Crystal record: Ta5CrC3Si3 (Cm)

Ta5CrC3Si3 was derived from Ta5TiC3Si3 (Cm; itself made from TaC by substitution) by replacing Ti by Cr.

We optimised the atoms and lattice with plane-wave PBEsol, keeping the symmetry. For comparison we relaxed it with the machine-learned potential SevenNet-0.

Computing times, on virtual CPUs of a shared Intel Xeon (Granite Rapids) server
Method | k-points | One run
PBEsol | 10×6×10 | 4.8 min on 2 CPUs
SevenNet-0 | n/a | under 1 s on 1 CPU
One run is the wall time to compute the 12-atom cell from scratch, at fixed geometry with those k-points, plus any analysis of its bands, orbitals and charges, which differs between methods.

The cell's proportions changed by 26% as it relaxed. The density of states is a broadened average over interpolated bands, and can be 20% or more from the value at the Fermi level itself. The properties listed below are for a state with no moment on Cr. The formation energy's elemental references include diamond-cubic C.

data_Ta5CrC3Si3
_symmetry_space_group_name_H-M 'Cm'
_symmetry_Int_Tables_number 8
_cell_length_a 17.296
_cell_length_b 3.107
_cell_length_c 5.843
_cell_angle_alpha 90
_cell_angle_beta 93.61
_cell_angle_gamma 90
loop_
_atom_site_label
_atom_site_fract_x
_atom_site_fract_y
_atom_site_fract_z
C1 0.7465 0 0.757
C2 0.0957 0 0.5795
C3 0.2455 0 0.2761
Si1 0.9173 0 0.4088
Si2 0.4303 0 0.0942
Si3 0.5709 0 0.0854
Cr1 0.5219 0 0.4567
Ta1 0.9933 0 0.7885
Ta2 0.319 0 0.6175
Ta3 0.1755 0 0.9004
Ta4 0.6766 0 0.4329
Ta5 0.8074 0 0.1031

Property | Method and value
Formation energy (eV/atom) | PBEsol gives −0.347, SevenNet-0 gives −0.407
Volume per atom (Å³) | PBEsol gives 13.06, SevenNet-0 gives 13.63
Bulk modulus (GPa) | SevenNet-0 gives 214
Density of states within 0.4 eV of E_F (states/eV per atom) | PBEsol gives 0.43

It has no band gap in PBEsol, and the states at the Fermi level are mainly Ta d and Cr d.

At 0 K, SevenNet-0 finds no imaginary vibration in a supercell of 24 atoms.